W8SiCN6 (Fmm2)

W8SiCN6 was derived from W4CN3 (Pmm2; itself made from WN by substitution) by replacing 50% of the C by Si in an ordered pattern.

Method
VASP relaxed the cell in PBEsol, with PBE PAW potentials (C, N, Si, W_sv), a 520 eV cutoff, Gaussian smearing of 0.1 eV. A copy was also relaxed with the machine-learned potential MACE-MPA-0.

Computing times, on virtual CPUs of a shared server
Method | k-points | One run
PBEsol (VASP) | 7×7×7 | 3.6 min on 6 CPUs
r2SCAN (VASP) | 7×7×7 | 3.7 min on 8 CPUs
MACE-MPA-0 | n/a | under 1 s on 1 CPU
One run is the wall time to compute the 16-atom cell from scratch, at fixed geometry with those k-points, plus any analysis of its bands, orbitals and charges, which differs between methods.

The density of states is a broadened average over interpolated bands, and can be 20% or more from the value at the Fermi level itself. The formation energy's elemental references include diamond-cubic C.

Structure
The crystal is orthorhombic (Fmm2). Its primitive cell in POSCAR format:
W8SiCN6
1.0
-2.9082 2.9074 0
2.9082 2.9074 0
0 -2.9074 -10.1739
Si C N W
1 1 6 8
Direct
0.5476 0.5476 0.0953
0.0387 0.0387 0.0774
0.4304 0.9115 0.342
0.9115 0.4304 0.342
0.7923 0.7923 0.5845
0.2915 0.2915 0.5831
0.6655 0.1563 0.8218
0.1563 0.6655 0.8218
0.9921 0.4921 0.9842
0.4921 0.9921 0.9842
0.899 0.899 0.2685
0.3695 0.3695 0.2685
0.7506 0.2506 0.5012
0.2506 0.7506 0.5012
0.1236 0.1236 0.7456
0.622 0.622 0.7456

Stability
At 0 K, MACE-MPA-0 finds no imaginary vibration in a supercell of 64 atoms. Its PBEsol energy of mixing from W4CN3 and W4SiN3 in the Pmm2 structure is +127 meV/atom.

Properties
Formation energy (eV/atom): PBEsol gives −0.144, MACE-MPA-0 gives 0.003
Volume per atom (Å³): PBEsol gives 10.75, MACE-MPA-0 gives 10.48
Bulk modulus (GPa): MACE-MPA-0 gives 379
Density of states within 0.4 eV of E_F (states/eV per atom): PBEsol gives 0.42

It has no band gap in PBEsol, and the states at the Fermi level are mainly W d.